Relaxed structures: IrWO5

In IrWO5, every Ir atom was replaced by Ti, V or Ru. Each began in the structure of IrWO5, and the atoms and the lattice relaxed within its symmetry.

IrWO5 (I4mm), relaxed in PBEsol (VASP):
{"group": "I4mm", "cell": {"a": 5.255, "c": 8.658}, "sites": [["Ir", "2a", 0, 0, 0.7751], ["O", "2a", 0, 0, 0.9987], ["O", "8c", 0.2447, 0.2447, 0.255], ["W", "2a", 0, 0, 0.2063]]}

IrWO5 (I4mm), relaxed in PBE (CP2K):
{"group": "I4mm", "cell": {"a": 5.266, "c": 8.659}, "sites": [["Ir", "2a", 0, 0, 0.7742], ["O", "2a", 0, 0, 0.9995], ["O", "8c", 0.2438, 0.2438, 0.255], ["W", "2a", 0, 0, 0.2063]]}

VWO5 (I4mm), held on the lattice of IrWO5, relaxed in PBEsol (VASP):
{"group": "I4mm", "cell": {"a": 5.256, "c": 8.656}, "sites": [["O", "2a", 0, 0, 0.9972], ["O", "8c", 0.2485, 0.2485, 0.7513], ["V", "2a", 0, 0, 0.7905], ["W", "2a", 0, 0, 0.2071]]}

VWO5 (I4mm), held on the lattice of IrWO5, relaxed in PBE (CP2K):
{"group": "I4mm", "cell": {"a": 5.266, "c": 8.659}, "sites": [["O", "2a", 0, 0, 0.9986], ["O", "8c", 0.2497, 0.2497, 0.2511], ["V", "2a", 0, 0, 0.79], ["W", "2a", 0, 0, 0.2072]]}
